Computed properties of YLuSbBi (R3m)

This crystal was built from YLuAsBi (R3m; itself made from YAs by substitution) by replacing As by Sb.

The geometry is from PBE (GPAW, 550 eV cutoff) under symmetry constraints. Values from the machine-learned potential MACE-MPA-0 follow a separate relaxation.

Computing times, on virtual CPUs of a shared server
Method | k-points | One run
PBE (GPAW) | 10×10×10 | 4.4 min on 8 CPUs
r2SCAN (VASP) | 10×10×10 | not given
MACE-MPA-0 | n/a | under 1 s on 1 CPU
One run is the wall time to compute the 4-atom cell from scratch, at fixed geometry with those k-points, plus any analysis of its bands, orbitals and charges, which differs between methods.

The density of states is a broadened average over interpolated bands, and can be 20% or more from the value at the Fermi level itself. The Fermi velocity is from interpolated bands, which at times puts it 10 to 20% too low.

The crystal is trigonal (R3m). Its primitive cell in JSON:
{"lattice_angstrom": [[-2.1947, 3.8013, 0.0], [2.1947, 3.8013, 0.0], [-2.1947, -1.2671, -7.1715]], "species": ["Sb", "Y", "Lu", "Bi"], "fractional": [[0.2518, 0.4965, 0.2447], [0.5021, 0.9958, 0.4937], [0.9978, 0.0044, 0.0066], [0.7483, 0.5034, 0.7551]]}

Formation energy (eV/atom): PBE gives −0.958, MACE-MPA-0 gives −0.960
Volume per atom (Å³): PBE gives 29.92, MACE-MPA-0 gives 30.03
Bulk modulus (GPa): MACE-MPA-0 gives 56
Density of states at E_F (states/eV per atom): PBE gives 0.15
Mean Fermi velocity (10⁵ m/s): PBE gives 7.0

It has no band gap in PBE, and the states at the Fermi level are mainly Y d, Bi p and Lu d.

At 0 K, MACE-MPA-0 finds no imaginary vibration in a supercell of 16 atoms.